Relaxed structures: GaAl2As3

In GaAl2As3, every As atom was replaced by P or Sb. Each began in the structure of GaAl2As3, and the atoms and the lattice relaxed within its symmetry.

GaAl2P3 (P3m1), held on the lattice of GaAl2As3, relaxed in r2SCAN (GPAW):
{"group": "P3m1", "cell": {"a": 4.019, "c": 9.838}, "sites": [["Al", "1b", "1/3", "2/3", 0.333], ["Al", "1c", "2/3", "1/3", 0.6664], ["Ga", "1a", 0, 0, 0.0003], ["P", "1a", 0, 0, 0.2509], ["P", "1b", "1/3", "2/3", 0.5834], ["P", "1c", "2/3", "1/3", 0.9159]]}
